Crystal record: Al4C2Si (R3m)

The starting structure is that of Al4C3 (R-3m), with 1/3 of the C replaced by Si in one ordered arrangement.

Our DFT code relaxed the cell in PBE, with our DFT code's soft PAW datasets, plane waves to 420 eV, Gaussian smearing of 0.1 eV. A copy was also relaxed with the machine-learned potential PET-MAD-S 1.6 and r2SCAN (our DFT code).

Computing times, on virtual CPUs of a shared Intel Xeon (Granite Rapids) server
Method | k-points | One run
PBE (our DFT code) | 12×12×12 | 85 s on 1 CPU
r2SCAN (our DFT code) | 12×12×12 | 2.8 min on 1 CPU
PET-MAD-S 1.6 | n/a | under 1 s on 1 CPU
One run is the wall time to compute the 7-atom cell from scratch, at fixed geometry with those k-points, plus any analysis of its bands, orbitals and charges, which differs between methods.

A machine-learned potential finds that this structure, once disturbed, distorts and gains at least 67 meV per atom. The density of states is a broadened average over interpolated bands, and can be 20% or more from the value at the Fermi level itself. The formation energy's elemental references include diamond-cubic C.

The crystal is trigonal (R3m). Its primitive cell in extended XYZ format, in Å:
7
Lattice="1.6153 0.9326 10.9142 -1.6153 0.9326 10.9142 0 -1.8651 10.9142" pbc="T T T"
C 0 0 25.185
C 0 0 0.394
Al 0 0 27.658
Al 0 0 3.696
Al 0 0 23.229
Al 0 0 10.28
Si 0 0 7.786

At 0 K, PET-MAD-S 1.6 finds no imaginary vibration at the zone centre. In PBE it is unstable against its elements.

Formation energy (eV/atom): PBE gives 0.183, PET-MAD-S 1.6 gives 0.126, r2SCAN gives 0.154
Volume per atom (Å³): PBE gives 14.09, PET-MAD-S 1.6 gives 13.69, r2SCAN gives 13.79
Bulk modulus (GPa): PET-MAD-S 1.6 gives 103
Density of states at E_F (states/eV per atom): PBE gives 0.48, r2SCAN gives 0.40

It has no band gap in PBE. Local-orbital PBE in the program CP2K disagrees on the density of states at E_F, giving 0.21 states/eV per atom.